Relaxed structures: Sn5S4Se

In Sn5S4Se, every Sn atom was replaced by Ge, Cd or Hg. Each began in the structure of Sn5S4Se, and the atoms and the lattice relaxed within its symmetry.

Cd5S4Se (Immm), held on the lattice of Sn5S4Se, relaxed in PBE (VASP):
{"group": "Immm", "cell": {"a": 4.162, "b": 5.897, "c": 20.811}, "sites": [["Cd", "2a", 0, 0, 0], ["Cd", "4i", 0, 0, 0.1953], ["Cd", "4i", 0, 0, 0.392], ["S", "4j", 0, 0.5, 0.1998], ["S", "4j", 0, 0.5, 0.3967], ["Se", "2d", 0, 0.5, 0]]}
